Ta2Cr3C2N3 (P3m1)

Ta2Cr3C2N3 was modelled from Ta2Mo3C2N3 (P3m1; itself made from MoN by substitution) by replacing Mo by Cr.

Method
The geometry is from r2SCAN (VASP, 520 eV cutoff) under symmetry constraints. Single-point runs followed with RPA@r2SCAN (VASP). Values from PBEsol (Quantum ESPRESSO) follow a separate relaxation.

Computing times, on virtual CPUs of a shared Intel Xeon server
Method | k-points | One run
r2SCAN (VASP) | 13×13×2 | not given
PBEsol (Quantum ESPRESSO) | 13×13×2 | 2.3 min on 8 CPUs
LAK (VASP) | 13×13×2 | not given
RPA@r2SCAN (VASP) | n/a | not given
PBEsol+DMFT (w2dynamics) | 16×16×4 | not given
One run is the wall time to compute the 10-atom cell from scratch, at fixed geometry with those k-points, plus any analysis of its bands, orbitals and charges, which differs between methods. The RPA's time for a cell covers about twenty starts of its program, on the primitive cell and several k-meshes, which count as one run. DMFT's k-points and times are for primitive cells, which can have fewer atoms, and one run covers its bands and all the iterations of its loop.

The properties listed below are for a state with no moment on Cr. The formation energy's elemental references include diamond-cubic C. The RPA's numerical error is about 5 meV per atom in a crystal with a clear gap and 15 in one without, or at times three times that, so it doesn't resolve smaller differences. Its formation energies count from magnetic elements whose own energies can be 0.1 to 0.2 eV per atom off. The density of states is a broadened average over interpolated bands, and can be 20% or more from the value at the Fermi level itself.

Structure
data_Ta2Cr3C2N3
_symmetry_space_group_name_H-M 'P3m1'
_symmetry_Int_Tables_number 156
_cell_length_a 2.825
_cell_length_b 2.825
_cell_length_c 13.571
_cell_angle_alpha 90
_cell_angle_beta 90
_cell_angle_gamma 120
loop_
_atom_site_label
_atom_site_fract_x
_atom_site_fract_y
_atom_site_fract_z
C1 0 0 0.116
C2 0 0 0.7086
N1 0 0 0.3004
N2 0 0 0.4853
N3 0 0 0.893
Cr1 0.3333 0.6667 0.2065
Cr2 0.3333 0.6667 0.3932
Cr3 0.3333 0.6667 0.799
Ta1 0.3333 0.6667 0.0025
Ta2 0.3333 0.6667 0.5956

Stability
At 0 K, the machine-learned potential MACE-MPA-0 finds no imaginary vibration in a supercell of 40 atoms.

Properties
Property | r2SCAN | PBEsol | RPA@r2SCAN
Formation energy (eV/atom) | −0.447 | −0.591 | −0.476
Volume per atom (Å³) | 9.38 | 9.18 | n/a
Density of states at E_F (states/eV per atom) | 0.24 | 0.24 | n/a

It has no band gap in r2SCAN, and the states at the Fermi level are mainly Cr d. Dynamical mean-field theory (PBEsol+DMFT in w2dynamics; U = 5.7 eV and J = 0.7 eV on Cr d; a static U of 6 eV on N p) describes the paramagnet at 600 K. Such results depend on U and J, and some true Mott insulators stay metals. The paramagnet is a Fermi liquid. It has a mass enhancement of 1.3 and no large unscreened d moment.